Relaxed structures: Ga2O3

A uniaxial stress strained Ga2O3 along [11-20]. Positive strain is tensile. The atoms and the rest of the lattice relaxed, so that the only stress is the imposed one.

Ga2O3 (R-3c), -2.4% uniaxial strain along [11-20], relaxed in PBEsol (Quantum ESPRESSO):
{"group": "C2/c", "cell": {"a": 8.758, "b": 4.885, "c": 5.355, "beta": 122.61}, "sites": [["Ga", "8f", 0.1071, 0.2483, 0.0658], ["O", "4e", 0, 0.0538, 0.25], ["O", "8f", 0.1517, 0.4016, 0.7514]]}

Ga2O3 (R-3c), -1.2% uniaxial strain along [11-20], relaxed in PBEsol (Quantum ESPRESSO):
{"group": "C2/c", "cell": {"a": 8.714, "b": 4.945, "c": 5.346, "beta": 122.71}, "sites": [["Ga", "8f", 0.1064, 0.2492, 0.0665], ["O", "4e", 0, 0.0531, 0.25], ["O", "8f", 0.1515, 0.4015, 0.7507]]}

Ga2O3 (R-3c), +1.2% uniaxial strain along [11-20], relaxed in PBEsol (Quantum ESPRESSO):
{"group": "C2/c", "cell": {"a": 8.63, "b": 5.065, "c": 5.326, "beta": 122.88}, "sites": [["Ga", "8f", 0.1052, 0.2507, 0.068], ["O", "4e", 0, 0.0525, 0.25], ["O", "8f", 0.1512, 0.4011, 0.7494]]}

Ga2O3 (R-3c), +2.4% uniaxial strain along [11-20], relaxed in PBEsol (Quantum ESPRESSO):
{"group": "C2/c", "cell": {"a": 8.594, "b": 5.125, "c": 5.316, "beta": 122.95}, "sites": [["Ga", "8f", 0.1047, 0.2514, 0.0687], ["O", "4e", 0, 0.0527, 0.25], ["O", "8f", 0.1511, 0.4008, 0.7489]]}

Ga2O3 (R-3c), +2.4% uniaxial strain along [11-20], other dimensions held, relaxed in PBEsol (Quantum ESPRESSO):
{"group": "C2/c", "cell": {"a": 8.669, "b": 5.125, "c": 5.334, "beta": 122.8}, "sites": [["Ga", "8f", 0.1051, 0.2511, 0.0685], ["O", "4e", 0, 0.0529, 0.25], ["O", "8f", 0.1512, 0.4006, 0.7493]]}
